Relaxed structures: CdO

Biaxial strain was applied to CdO in the (11-20) plane. Positive strain is tensile. The atoms and the rest of the lattice relaxed, so that the only stress is the imposed one.

CdO (P63mc), +3% biaxial strain in the (11-20) plane, relaxed in PBEsol (VASP):
{"group": "Cmc2_1", "cell": {"a": 3.487, "b": 6.491, "c": 5.856}, "sites": [["Cd", "4a", 0, 0.3383, 0.4971], ["O", "4a", 0, 0.3403, 0.118]]}

CdO (P63mc), +3% biaxial strain in the (11-20) plane, other dimensions held, relaxed in PBEsol (VASP):
{"group": "Cmc2_1", "cell": {"a": 3.638, "b": 6.491, "c": 5.856}, "sites": [["Cd", "4a", 0, 0.3352, 0.4998], ["O", "4a", 0, 0.3363, 0.1153]]}
